Computed properties of NaLiGa2Se4 (I-4)

The starting structure is a calculated one from the Open Quantum Materials Database.

The geometry is from r2SCAN (our DFT code, 500 eV cutoff) under symmetry constraints. Single-point runs followed with the hybrid HSE06 (our DFT code). Values from PBEsol (our DFT code) follow a separate relaxation.

Computing times, on virtual CPUs of a shared AMD EPYC server
Method | k-points | One run
r2SCAN (our DFT code) | 5×5×5 | 56 s on 1 CPU
PBEsol (our DFT code) | 5×5×5 | 34 s on 1 CPU
SCAN (GPAW) | 5×5×5 | not given
TASK (GPAW) | 5×5×5 | not given
DD-RSH-CAM (VASP) | 3×3×3 | not given
HSE06 (our DFT code) | 3×3×3 | 54 s on 1 CPU
One run is the wall time to compute the 8-atom cell from scratch, at fixed geometry with those k-points, plus any analysis of its bands, orbitals and charges, which differs between methods. One run of DD-RSH-CAM (VASP) leaves out the run for its permittivity.

The crystal is tetragonal (I-4). Its primitive cell in extended XYZ format, in Å:
8
Lattice="-3.1333 3.1333 5.1322 3.1333 -3.1333 5.1322 3.1333 3.1333 -5.1322" pbc="T T T"
Li 3.133 0 2.566
Na 0 0 0
Ga 0 0 5.132
Ga 0 3.133 2.566
Se 1.492 -1.307 6.492
Se 1.826 1.642 -1.359
Se 1.642 4.441 1.359
Se 1.307 1.492 3.773

Na has 4 Se at 2.81 Å; Li has 4 Se at 2.65 Å; Ga has 4 Se at 2.40 to 2.42 Å.

At 0 K, r2SCAN finds no imaginary vibration at the zone centre, though the machine-learned potential PET-OMAD-S+D3(BJ) finds almost no stiffness against one strain.

Property | r2SCAN | HSE06 | PBEsol
Band gap (eV) | 2.57 | 3.03 | 1.98
Formation energy (eV/atom) | −1.019 | n/a | −0.837
Volume per atom (Å³) | 25.19 | n/a | 24.87
Mean static permittivity | 8.2 | n/a | 8.9
Bulk modulus (GPa) | n/a | n/a | 34
Harmonic-mean electron mass (m_e) | 0.267 | n/a | 0.226

In r2SCAN the gap is direct; the valence edge is mainly Se p; the conduction edge is mainly Se s, Ga s and Se p. TASK in the program GPAW disagrees on the harmonic-mean electron mass, giving 0.461 m_e.